Relaxed structures: Li2Ga2Se3Te

Biaxial strain was applied to Li2Ga2Se3Te in the (010) plane. Positive strain is tensile. Indices refer to the conventional cell of the ordered crystal (C2). On the tetragonal axes of the simpler crystal in which Ga and Li aren't told apart, (010) is of the type {100}. The atoms and the rest of the lattice relaxed, so that the only stress is the imposed one.

Li2Ga2Se3Te (C2), relaxed in r2SCAN:
{"group": "C2", "cell": {"a": 12.487, "b": 5.94, "c": 6.062, "beta": 117.64}, "sites": [["Ga", "4c", 0.1271, 0.4801, 0.3852], ["Li", "4c", 0.137, 0.0091, 0.869], ["Se", "2b", 0, 0.2521, 0.5], ["Se", "4c", 0.2496, 0.7341, 0.7233], ["Te", "2a", 0, 0.7315, 0]]}

Li2Ga2Se3Te (C2), -2% biaxial strain in the (010) plane, relaxed in r2SCAN:
{"group": "C2", "cell": {"a": 12.238, "b": 6.063, "c": 5.942, "beta": 117.64}, "sites": [["Ga", "4c", 0.1284, 0.4804, 0.3863], ["Li", "4c", 0.1356, 0.0084, 0.8669], ["Se", "2b", 0, 0.2539, 0.5], ["Se", "4c", 0.2498, 0.7341, 0.7273], ["Te", "2a", 0, 0.7305, 0]]}

Li2Ga2Se3Te (C2), -2% biaxial strain in the (010) plane, relaxed in PBEsol:
{"group": "C2", "cell": {"a": 12.163, "b": 6.022, "c": 5.915, "beta": 117.59}, "sites": [["Ga", "4c", 0.128, 0.4804, 0.3855], ["Li", "4c", 0.1365, 0.0089, 0.8673], ["Se", "2b", 0, 0.2504, 0.5], ["Se", "4c", 0.2496, 0.7336, 0.7296], ["Te", "2a", 0, 0.734, 0]]}

Li2Ga2Se3Te (C2), -1% biaxial strain in the (010) plane, relaxed in r2SCAN:
{"group": "C2", "cell": {"a": 12.363, "b": 6.002, "c": 6.002, "beta": 117.64}, "sites": [["Ga", "4c", 0.1277, 0.4803, 0.3857], ["Li", "4c", 0.1364, 0.0087, 0.8681], ["Se", "2b", 0, 0.253, 0.5], ["Se", "4c", 0.2496, 0.7341, 0.7252], ["Te", "2a", 0, 0.731, 0]]}

Li2Ga2Se3Te (C2), -1% biaxial strain in the (010) plane, relaxed in PBEsol:
{"group": "C2", "cell": {"a": 12.288, "b": 5.957, "c": 5.975, "beta": 117.59}, "sites": [["Ga", "4c", 0.1273, 0.4802, 0.3849], ["Li", "4c", 0.1374, 0.0093, 0.8686], ["Se", "2b", 0, 0.2491, 0.5], ["Se", "4c", 0.2495, 0.7336, 0.7274], ["Te", "2a", 0, 0.7349, 0]]}

Li2Ga2Se3Te (C2), +1% biaxial strain in the (010) plane, relaxed in r2SCAN:
{"group": "C2", "cell": {"a": 12.612, "b": 5.877, "c": 6.123, "beta": 117.64}, "sites": [["Ga", "4c", 0.1266, 0.48, 0.3848], ["Li", "4c", 0.1376, 0.0094, 0.8698], ["Se", "2b", 0, 0.2513, 0.5], ["Se", "4c", 0.2495, 0.7341, 0.7214], ["Te", "2a", 0, 0.732, 0]]}

Li2Ga2Se3Te (C2), +1% biaxial strain in the (010) plane, relaxed in PBEsol:
{"group": "C2", "cell": {"a": 12.536, "b": 5.823, "c": 6.096, "beta": 117.59}, "sites": [["Ga", "4c", 0.1259, 0.4799, 0.3838], ["Li", "4c", 0.1389, 0.0102, 0.8707], ["Se", "2b", 0, 0.2466, 0.5], ["Se", "4c", 0.2494, 0.7335, 0.7235], ["Te", "2a", 0, 0.7365, 0]]}

Li2Ga2Se3Te (C2), +2% biaxial strain in the (010) plane, relaxed in r2SCAN:
{"group": "C2", "cell": {"a": 12.737, "b": 5.813, "c": 6.184, "beta": 117.64}, "sites": [["Ga", "4c", 0.1261, 0.4799, 0.3844], ["Li", "4c", 0.138, 0.0097, 0.8704], ["Se", "2b", 0, 0.2504, 0.5], ["Se", "4c", 0.2494, 0.734, 0.7196], ["Te", "2a", 0, 0.7325, 0]]}

Li2Ga2Se3Te (C2), +2% biaxial strain in the (010) plane, relaxed in PBEsol:
{"group": "C2", "cell": {"a": 12.66, "b": 5.754, "c": 6.156, "beta": 117.59}, "sites": [["Ga", "4c", 0.1253, 0.4798, 0.3834], ["Li", "4c", 0.1395, 0.0106, 0.8715], ["Se", "2b", 0, 0.2453, 0.5], ["Se", "4c", 0.2494, 0.7334, 0.7218], ["Te", "2a", 0, 0.7373, 0]]}

Li2Ga2Se3Te (C2), +2% biaxial strain in the (010) plane, other dimensions held, relaxed in r2SCAN:
{"group": "C2", "cell": {"a": 12.737, "b": 5.941, "c": 6.184, "beta": 117.64}, "sites": [["Ga", "4c", 0.1269, 0.4803, 0.3852], ["Li", "4c", 0.1367, 0.009, 0.8689], ["Se", "2b", 0, 0.2554, 0.5], ["Se", "4c", 0.2496, 0.7341, 0.7185], ["Te", "2a", 0, 0.728, 0]]}

Li2Ga2Se3Te (C2), +2% biaxial strain in the (010) plane, other dimensions held, relaxed in PBEsol:
{"group": "C2", "cell": {"a": 12.66, "b": 5.891, "c": 6.156, "beta": 117.59}, "sites": [["Ga", "4c", 0.1264, 0.4802, 0.3844], ["Li", "4c", 0.1379, 0.0097, 0.8698], ["Se", "2b", 0, 0.2511, 0.5], ["Se", "4c", 0.2496, 0.7337, 0.7207], ["Te", "2a", 0, 0.732, 0]]}
